Crystal record: Sc4PtCdAlGa (R3m)

Sc4PtCdAlGa was modelled from Sc4CoZnGa2 (R-3m) by making a 1 + 1 superlattice of Ga and Al (0001) planes ({111} on the underlying cubic axes), then replacing Co by Pt, then replacing Zn by Cd.

VASP relaxed the cell in r2SCAN, with PBE PAW potentials (Al, Sc_sv, Ga_d, Cd, Pt), a 450 eV cutoff, Gaussian smearing of 0.1 eV. A copy was also relaxed with PBEsol (GPAW) and the machine-learned potential MACE-MPA-0.

Computing times, on virtual CPUs of a shared Intel Xeon server
Method | k-points | One run
r2SCAN (VASP) | 9×9×9 | not given
PBEsol (GPAW) | 9×9×9 | 7 min on 8 CPUs
MACE-MPA-0 | n/a | under 1 s on 1 CPU
One run is the wall time to compute the 8-atom cell from scratch, at fixed geometry with those k-points, plus any analysis of its bands, orbitals and charges, which differs between methods.

A machine-learned potential finds that this structure, once disturbed, distorts and gains at least 9 meV per atom. The density of states is a broadened average over interpolated bands, and can be 20% or more from the value at the Fermi level itself.

The crystal is trigonal, R3m (No. 160, hexagonal axes), with a = 4.783 Å, c = 23.579 Å. Its sites are Sc 3a (0, 0, 0.1170), 3a (0, 0, 0.8784), 3a (0, 0, 0.3725), 3a (0, 0, 0.6331); Pt 3a (0, 0, 0.9902); Cd 3a (0, 0, 0.5037); Al 3a (0, 0, 0.2482); Ga 3a (0, 0, 0.7569).

At 0 K, MACE-MPA-0 finds a vibration that is very soft or unstable.

Formation energy (eV/atom): r2SCAN gives −0.710, PBEsol gives −0.663, MACE-MPA-0 gives −0.648
Volume per atom (Å³): r2SCAN gives 19.46, PBEsol gives 18.90, MACE-MPA-0 gives 19.71
Density of states at E_F (states/eV per atom): r2SCAN gives 0.46, PBEsol gives 0.56

It has no band gap in r2SCAN, and the states at the Fermi level are mainly Sc d.